Tetragonal MgZrCu from first principles

This crystal was derived from MgZrAg (P4/nmm) by replacing Ag by Cu.

Method
Our DFT code relaxed the cell in r2SCAN, with our DFT code's soft PAW datasets, plane waves to 500 eV, Gaussian smearing of 0.1 eV. That geometry also served for all-electron PBEsol+SOC (FLEUR). A copy was also relaxed with the hybrid HSE06 (our DFT code) and PBEsol (our DFT code).

Computing times, on virtual CPUs of a shared AMD EPYC server
Method | k-points | One run
r2SCAN (our DFT code) | 12×12×4 | 48 s on 1 CPU
PBEsol (our DFT code) | 12×12×4 | 24 s on 1 CPU
PBEsol+SOC (FLEUR) | 12×12×4 | not given
mTASK (VASP) | 12×12×4 | not given
TPSS (VASP) | 12×12×4 | not given
HISS (our DFT code) | 10×10×3 | 38 s on 4 CPUs
HSE06 (our DFT code) | 10×10×3 | 41 s on 4 CPUs
One run is the wall time to compute the 6-atom cell from scratch, at fixed geometry with those k-points, plus any analysis of its bands, orbitals and charges, which differs between methods.

HSE06 tends to make a metal's bands too wide and its moments too large, so a GGA is often nearer to measurement. The density of states is a broadened average over interpolated bands, and can be 20% or more from the value at the Fermi level itself.

Properties
Property | r2SCAN | HSE06 | PBEsol | PBEsol+SOC
Formation energy (eV/atom) | −0.107 | −0.120 | −0.101 | n/a
Volume per atom (Å³) | 18.63 | 18.95 | 18.26 | n/a
Bulk modulus (GPa) | 73 | 69 | 72 | n/a
Density of states at E_F (states/eV per atom) | 0.38 | 0.30 | 0.46 | 0.46
Shear modulus (GPa) | 47 | 48 | 42 | n/a
Debye temperature from elasticity (K) | 369 | 375 | 350 | n/a
Highest phonon at Γ (cm⁻¹) | n/a | 246 | 259 | n/a

It has no band gap in r2SCAN. It has none in HISS or HSE06 either.

Stability
At 0 K, PBEsol finds no imaginary vibration at the zone centre.

Structure
Tetragonal, P4/nmm (No. 129, origin choice 1), with a = 3.204 Å, c = 10.887 Å
Mg 2c (1/2, 0, 0.1023)
Zr 2c (1/2, 0, 0.3995)
Cu 2c (0, 1/2, 0.2440)